Relaxed structures: RhCo4Ga5

One point defect at a time was put into RhCo4Ga5: Co vacancy (next to 6 Co and 8 Ga); Ga vacancy (site 3 of 3); Rh vacancy. The perfect cell has 40 atoms. Its lattice was held, and the atoms relaxed.

RhCo4Ga5 (P4/mmm), spin-polarized, relaxed in r2SCAN:
{"group": "P4/mmm", "cell": {"a": 2.902, "c": 14.284}, "sites": [["Co", "2g", 0, 0, 0.2061], ["Co", "2g", 0, 0, 0.4019], ["Ga", "1d", 0.5, 0.5, 0.5], ["Ga", "2h", 0.5, 0.5, 0.1105], ["Ga", "2h", 0.5, 0.5, 0.305], ["Rh", "1a", 0, 0, 0]]}

A neutral Co vacancy (next to 6 Co and 8 Ga) in RhCo4Ga5 (P4/mmm), 40-atom cell, spin-polarized, relaxed in r2SCAN:
{"group": "I4mm", "cell": {"a": 5.803, "c": 28.569}, "sites": [["Co", "2a", 0, 0, 0.1021], ["Co", "2a", 0, 0, 0.3001], ["Co", "2a", 0, 0, 0.3969], ["Co", "2a", 0, 0, 0.6032], ["Co", "2a", 0, 0, 0.7008], ["Co", "2a", 0, 0, 0.7988], ["Co", "2a", 0, 0, 0.897], ["Co", "4b", 0, 0.5, 0.1043], ["Co", "4b", 0, 0.5, 0.2009], ["Co", "4b", 0, 0.5, 0.2979], ["Co", "4b", 0, 0.5, 0.3967], ["Ga", "8c", 0.2455, 0.2455, 0.1532], ["Ga", "8c", 0.2465, 0.2465, 0.2492], ["Ga", "8c", 0.2488, 0.2488, 0.8472], ["Ga", "8c", 0.2493, 0.2493, 0.5556], ["Ga", "8c", 0.25, 0.25, 0.4448], ["Rh", "2a", 0, 0, 0.4998], ["Rh", "2a", 0, 0, 0.9998], ["Rh", "4b", 0, 0.5, 0.0003]]}

A neutral Co vacancy (next to 6 Co and 8 Ga) in RhCo4Ga5 (P4/mmm), 40-atom cell, spin-polarized, relaxed in PBEsol:
{"group": "I4mm", "cell": {"a": 5.77, "c": 28.508}, "sites": [["Co", "2a", 0, 0, 0.1013], ["Co", "2a", 0, 0, 0.3008], ["Co", "2a", 0, 0, 0.3975], ["Co", "2a", 0, 0, 0.6038], ["Co", "2a", 0, 0, 0.701], ["Co", "2a", 0, 0, 0.7982], ["Co", "2a", 0, 0, 0.8965], ["Co", "4b", 0, 0.5, 0.1045], ["Co", "4b", 0, 0.5, 0.2011], ["Co", "4b", 0, 0.5, 0.2976], ["Co", "4b", 0, 0.5, 0.3965], ["Ga", "8c", 0.2433, 0.2433, 0.1536], ["Ga", "8c", 0.2434, 0.2434, 0.2487], ["Ga", "8c", 0.249, 0.249, 0.5555], ["Ga", "8c", 0.2492, 0.2492, 0.8473], ["Ga", "8c", 0.2499, 0.2499, 0.945], ["Rh", "2a", 0, 0, 0.5001], ["Rh", "2a", 0, 0, 0.9994], ["Rh", "4b", 0, 0.5, 0.0004]]}

A neutral Ga vacancy (site 3 of 3) in RhCo4Ga5 (P4/mmm), 40-atom cell, spin-polarized, relaxed in r2SCAN (doubtful):
{"group": "I4mm", "cell": {"a": 5.803, "c": 28.569}, "sites": [["Co", "8c", 0.249, 0.249, 0.8538], ["Co", "8c", 0.2496, 0.2496, 0.5485], ["Co", "8c", 0.2497, 0.2497, 0.4504], ["Co", "8c", 0.2499, 0.2499, 0.6468], ["Ga", "2a", 0, 0, 0.0972], ["Ga", "2a", 0, 0, 0.1954], ["Ga", "2a", 0, 0, 0.3093], ["Ga", "2a", 0, 0, 0.4965], ["Ga", "2a", 0, 0, 0.5969], ["Ga", "2a", 0, 0, 0.6954], ["Ga", "2a", 0, 0, 0.8061], ["Ga", "2a", 0, 0, 0.9025], ["Ga", "2a", 0, 0, 0.9989], ["Ga", "4b", 0, 0.5, 0.0973], ["Ga", "4b", 0, 0.5, 0.1952], ["Ga", "4b", 0, 0.5, 0.3058], ["Ga", "4b", 0, 0.5, 0.4023], ["Ga", "4b", 0, 0.5, 0.4993], ["Rh", "8c", 0.2495, 0.2495, 0.2503]]}

A neutral Ga vacancy (site 3 of 3) in RhCo4Ga5 (P4/mmm), 40-atom cell, spin-polarized, relaxed in PBEsol:
{"group": "I4mm", "cell": {"a": 5.77, "c": 28.508}, "sites": [["Co", "8c", 0.2495, 0.2495, 0.8539], ["Co", "8c", 0.2495, 0.2495, 0.5485], ["Co", "8c", 0.2497, 0.2497, 0.4503], ["Co", "8c", 0.2499, 0.2499, 0.6468], ["Ga", "2a", 0, 0, 0.0972], ["Ga", "2a", 0, 0, 0.1957], ["Ga", "2a", 0, 0, 0.3091], ["Ga", "2a", 0, 0, 0.496], ["Ga", "2a", 0, 0, 0.5969], ["Ga", "2a", 0, 0, 0.6957], ["Ga", "2a", 0, 0, 0.8062], ["Ga", "2a", 0, 0, 0.9024], ["Ga", "2a", 0, 0, 0.9984], ["Ga", "4b", 0, 0.5, 0.0973], ["Ga", "4b", 0, 0.5, 0.1955], ["Ga", "4b", 0, 0.5, 0.3059], ["Ga", "4b", 0, 0.5, 0.4023], ["Ga", "4b", 0, 0.5, 0.4989], ["Rh", "8c", 0.2495, 0.2495, 0.2505]]}

A neutral Rh vacancy in RhCo4Ga5 (P4/mmm), 40-atom cell, spin-polarized, relaxed in r2SCAN:
{"group": "I4/mmm", "cell": {"a": 5.803, "c": 28.569}, "sites": [["Co", "4e", 0, 0, 0.1042], ["Co", "4e", 0, 0, 0.2011], ["Co", "4e", 0, 0, 0.2988], ["Co", "4e", 0, 0, 0.3972], ["Co", "8g", 0, 0.5, 0.1019], ["Co", "8g", 0, 0.5, 0.2008], ["Ga", "8f", 0.25, 0.25, 0.25], ["Ga", "16m", 0.2445, 0.2445, 0.0542], ["Ga", "16m", 0.249, 0.249, 0.348], ["Rh", "2b", 0, 0, 0.5], ["Rh", "4c", 0, 0.5, 0]]}

A neutral Rh vacancy in RhCo4Ga5 (P4/mmm), 40-atom cell, spin-polarized, relaxed in PBEsol:
{"group": "I4/mmm", "cell": {"a": 5.77, "c": 28.508}, "sites": [["Co", "4e", 0, 0, 0.1047], ["Co", "4e", 0, 0, 0.2015], ["Co", "4e", 0, 0, 0.2992], ["Co", "4e", 0, 0, 0.3976], ["Co", "8g", 0, 0.5, 0.1019], ["Co", "8g", 0, 0.5, 0.2007], ["Ga", "8f", 0.25, 0.25, 0.25], ["Ga", "16m", 0.2427, 0.2427, 0.0536], ["Ga", "16m", 0.249, 0.249, 0.3483], ["Rh", "2b", 0, 0, 0.5], ["Rh", "4c", 0, 0.5, 0]]}
